Relaxed structures: Nb4SnC2S

Films of Nb4SnC2S with (11-20) faces were cut to different thicknesses. Each has the bulk's composition, and bare surfaces. Indices refer to the conventional cell of the ordered crystal (P-6m2). The in-plane lattice was held at the bulk's, and all atoms relaxed.

Nb4SnC2S (P-6m2), relaxed in PBEsol:
{"group": "P-6m2", "cell": {"a": 3.253, "c": 12.637}, "sites": [["C", "2h", "1/3", "2/3", 0.2696], ["Nb", "2g", 0, 0, 0.1839], ["Nb", "2i", "2/3", "1/3", 0.3614], ["S", "1b", 0, 0, 0.5], ["Sn", "1e", "2/3", "1/3", 0]]}

The (11-20) surface of Nb4SnC2S (P-6m2), 4.9 Å film, relaxed in r2SCAN:
24
Lattice="12.6375 0 0 0 5.7139 0 0 0 16.2528" pbc="T T F"
S 6.319 1.145 6.146
Sn 0 2.546 6.583
C 3.5 4.765 6.587
C 9.138 4.765 6.587
Nb 4.665 3.048 6.686
Nb 7.972 3.048 6.686
Nb 2.349 0.774 6.826
Nb 10.288 0.774 6.826
Nb 4.749 0.053 8.126
Nb 7.889 0.053 8.126
C 3.563 1.986 8.126
C 9.074 1.986 8.126
Nb 2.282 3.823 8.126
Nb 10.356 3.823 8.126
S 6.319 3.893 8.126
Sn 0 5.504 8.126
Nb 2.349 0.774 9.427
Nb 10.288 0.774 9.427
Nb 4.665 3.048 9.567
Nb 7.972 3.048 9.567
Sn 0 2.546 9.67
C 3.5 4.765 9.666
C 9.138 4.765 9.666
S 6.319 1.145 10.107

The (11-20) surface of Nb4SnC2S (P-6m2), 4.9 Å film, relaxed in PBEsol:
24
Lattice="12.6366 0 0 0 5.6341 0 0 0 16.2528" pbc="T T F"
S 6.318 1.091 6.2
Sn 0 2.557 6.59
C 3.501 4.709 6.6
C 9.135 4.709 6.6
Nb 4.663 2.973 6.694
Nb 7.974 2.973 6.694
Nb 2.347 0.781 6.809
Nb 10.289 0.781 6.809
Nb 4.754 0.057 8.126
Nb 7.883 0.057 8.126
C 3.549 1.945 8.126
C 9.088 1.945 8.126
Nb 2.291 3.776 8.126
S 6.318 3.81 8.126
Nb 10.345 3.776 8.126
Sn 0 5.458 8.126
Nb 2.347 0.781 9.443
Nb 10.289 0.781 9.443
Nb 4.663 2.973 9.559
Nb 7.974 2.973 9.559
Sn 0 2.557 9.663
C 3.501 4.709 9.653
C 9.135 4.709 9.653
S 6.318 1.091 10.053

The (11-20) surface of Nb4SnC2S (P-6m2), 6.5 Å film, relaxed in r2SCAN:
32
Lattice="12.6375 0 0 0 5.7139 0 0 0 17.8793" pbc="T T F"
S 6.319 1.121 6.194
Sn 0 2.565 6.332
Nb 2.414 0.847 6.603
Nb 10.223 0.847 6.603
C 3.425 4.732 6.564
C 9.212 4.732 6.564
Nb 4.528 2.923 6.721
Nb 8.109 2.923 6.721
Sn 0 0.012 7.938
Nb 2.224 3.841 8.132
Nb 10.414 3.841 8.132
S 6.319 3.887 8.117
Nb 4.617 0.032 8.153
Nb 8.02 0.032 8.153
C 3.358 1.927 8.182
C 9.279 1.927 8.182
Nb 2.224 0.984 9.747
Nb 10.414 0.984 9.747
Nb 4.617 2.889 9.727
Nb 8.02 2.889 9.727
C 3.358 4.784 9.697
C 9.279 4.784 9.697
S 6.319 1.03 9.762
Sn 0 2.869 9.941
Nb 4.528 0.066 11.159
Nb 8.109 0.066 11.159
C 3.425 1.875 11.316
C 9.212 1.875 11.316
Nb 2.414 3.704 11.277
Nb 10.223 3.704 11.277
Sn 0 5.422 11.547
S 6.319 3.978 11.685

The (11-20) surface of Nb4SnC2S (P-6m2), 6.5 Å film, relaxed in PBEsol:
32
Lattice="12.6366 0 0 0 5.6341 0 0 0 17.8793" pbc="T T F"
S 6.318 1.074 6.23
Sn 0 2.597 6.438
C 3.433 4.674 6.582
C 9.203 4.674 6.582
Nb 2.387 0.83 6.651
Nb 10.25 0.83 6.651
Nb 4.57 2.885 6.74
Nb 8.067 2.885 6.74
Sn 0 5.609 7.967
Nb 4.646 0.035 8.144
Nb 7.991 0.035 8.144
Nb 2.253 3.783 8.149
S 6.318 3.816 8.126
Nb 10.383 3.783 8.149
C 3.396 1.904 8.179
C 9.24 1.904 8.179
Nb 2.253 0.966 9.731
Nb 10.383 0.966 9.731
Nb 4.646 2.852 9.736
Nb 7.991 2.852 9.736
C 3.396 4.721 9.7
C 9.24 4.721 9.7
S 6.318 0.999 9.754
Sn 0 2.792 9.913
Nb 4.57 0.068 11.14
Nb 8.067 0.068 11.14
Nb 2.387 3.647 11.228
Nb 10.25 3.647 11.228
C 3.433 1.857 11.297
C 9.203 1.857 11.297
Sn 0 5.414 11.442
S 6.318 3.891 11.65

The (11-20) surface of Nb4SnC2S (P-6m2), 8.1 Å film, relaxed in r2SCAN:
40
Lattice="12.6375 0 0 0 5.7139 0 0 0 19.5057" pbc="T T F"
S 6.319 1.115 6.176
Sn 0 2.562 6.354
C 3.42 4.724 6.527
C 9.218 4.724 6.527
Nb 2.413 0.81 6.607
Nb 10.225 0.81 6.607
Nb 4.532 2.941 6.707
Nb 8.106 2.941 6.707
Sn 0 5.699 7.938
Nb 4.61 0.013 8.135
Nb 8.027 0.013 8.135
Nb 2.23 3.853 8.139
S 6.319 3.856 8.085
Nb 10.407 3.853 8.139
C 3.402 1.938 8.165
C 9.236 1.938 8.165
Nb 2.339 0.977 9.753
S 6.319 1.016 9.753
Nb 10.298 0.977 9.753
Sn 0 2.782 9.753
Nb 4.586 2.927 9.753
Nb 8.052 2.927 9.753
C 3.373 4.783 9.753
C 9.265 4.783 9.753
C 3.402 1.938 11.341
C 9.236 1.938 11.341
Nb 4.61 0.013 11.371
Nb 8.027 0.013 11.371
Nb 2.23 3.853 11.366
S 6.319 3.856 11.421
Nb 10.407 3.853 11.366
Sn 0 5.699 11.568
Nb 4.532 2.941 12.799
Nb 8.106 2.941 12.799
Nb 2.413 0.81 12.899
Nb 10.225 0.81 12.899
C 3.42 4.724 12.978
C 9.218 4.724 12.978
Sn 0 2.562 13.151
S 6.319 1.115 13.33

The (11-20) surface of Nb4SnC2S (P-6m2), 8.1 Å film, relaxed in PBEsol:
40
Lattice="12.6366 0 0 0 5.6341 0 0 0 19.5057" pbc="T T F"
S 6.318 1.061 6.253
Sn 0 2.592 6.409
C 3.419 4.679 6.578
C 9.218 4.679 6.578
Nb 2.368 0.809 6.664
Nb 10.268 0.809 6.664
Nb 4.562 2.908 6.747
Nb 8.075 2.908 6.747
Sn 0 5.6 7.978
S 6.318 3.784 8.101
Nb 4.639 0.024 8.153
Nb 7.998 0.024 8.153
C 3.41 1.897 8.172
C 9.226 1.897 8.172
Nb 2.247 3.786 8.162
Nb 10.39 3.786 8.162
Nb 2.328 0.948 9.753
Nb 10.308 0.948 9.753
S 6.318 0.997 9.753
Sn 0 2.743 9.753
Nb 4.594 2.868 9.753
Nb 8.043 2.868 9.753
C 3.39 4.716 9.753
C 9.246 4.716 9.753
C 3.41 1.897 11.334
C 9.226 1.897 11.334
Nb 2.247 3.786 11.344
Nb 10.39 3.786 11.344
Nb 4.639 0.024 11.353
Nb 7.998 0.024 11.353
S 6.318 3.784 11.405
Sn 0 5.6 11.528
Nb 2.368 0.809 12.842
Nb 10.268 0.809 12.842
Nb 4.562 2.908 12.759
Nb 8.075 2.908 12.759
C 3.419 4.679 12.927
C 9.218 4.679 12.927
Sn 0 2.592 13.097
S 6.318 1.061 13.253
